Relaxed structures: RuAl

In RuAl, a fraction x of the Ru atoms was replaced by Rh. Every composition used one cell of 6 atoms with 3 of these sites, and the atoms and the lattice relaxed.

RuAl (R-3m), relaxed in rVV10 (Quantum ESPRESSO):
{"group": "R-3m", "cell": {"a": 4.278, "c": 5.236}, "sites": [["Al", "3a", 0, 0, 0], ["Ru", "3b", 0, 0, 0.5]]}

Ru2RhAl3 (P-3m1), relaxed in rVV10 (Quantum ESPRESSO):
{"group": "P-3m1", "cell": {"a": 4.273, "c": 5.231}, "sites": [["Al", "1a", 0, 0, 0], ["Al", "2d", "1/3", "2/3", 0.6687], ["Rh", "1b", 0, 0, 0.5], ["Ru", "2d", "1/3", "2/3", 0.1682]]}

RhAl (R-3m), relaxed in rVV10 (Quantum ESPRESSO):
{"group": "R-3m", "cell": {"a": 4.274, "c": 5.239}, "sites": [["Al", "3a", 0, 0, 0], ["Rh", "3b", 0, 0, 0.5]]}
